BeHg2Cd2Te5 (R3m)

BeHg2Cd2Te5 was built from BeHg2Zn2Te5 (R3m; itself made from HgTe by substitution) by replacing Zn by Cd.

How was it computed?
PBE: plane-wave DFT (Quantum ESPRESSO), gave the structure
PET-OMAD-S: machine-learned potential, relaxed for itself
r2SCAN: meta-GGA DFT (VASP), at the PBE geometry

Computing times, on virtual CPUs of a shared server
Method | k-points | One run
PBE (Quantum ESPRESSO) | 7×7×7 | 6.1 min on 8 CPUs
r2SCAN (VASP) | 7×7×7 | not given
PET-OMAD-S | n/a | under 1 s on 1 CPU
One run is the wall time to compute the 10-atom cell from scratch, at fixed geometry with those k-points, plus any analysis of its bands, orbitals and charges, which differs between methods.

Spin-orbit coupling is left out of the properties listed below, though the crystal holds Hg and Te.

Where are the atoms?
data_BeHg2Cd2Te5
_symmetry_space_group_name_H-M 'R3m'
_symmetry_Int_Tables_number 160
_cell_length_a 4.563
_cell_length_b 4.563
_cell_length_c 56.373
_cell_angle_alpha 90
_cell_angle_beta 90
_cell_angle_gamma 120
loop_
_atom_site_label
_atom_site_fract_x
_atom_site_fract_y
_atom_site_fract_z
Be1 0 0 0.1993
Cd1 0 0 0.5952
Cd2 0 0 0.8042
Te1 0 0 0.9474
Te2 0 0 0.5444
Te3 0 0 0.1562
Te4 0 0 0.7537
Te5 0 0 0.3506
Hg1 0 0 0.998
Hg2 0 0 0.401

What does the calculation predict?
Property | PBE | PET-OMAD-S | r2SCAN
Band gap (eV) | 0.00 | n/a | 0.30
Formation energy (eV/atom) | −0.247 | −0.219 | n/a
Volume per atom (Å³) | 33.88 | 31.94 | n/a
Bulk modulus (GPa) | n/a | 43 | n/a

It has no band gap in PBE. Local-orbital PBEsol+D3(BJ) in the program SIESTA disagrees on the formation energy, giving −0.049 eV/atom.

What is known of its stability?
At 0 K, PET-OMAD-S finds a vibration that is very soft or unstable.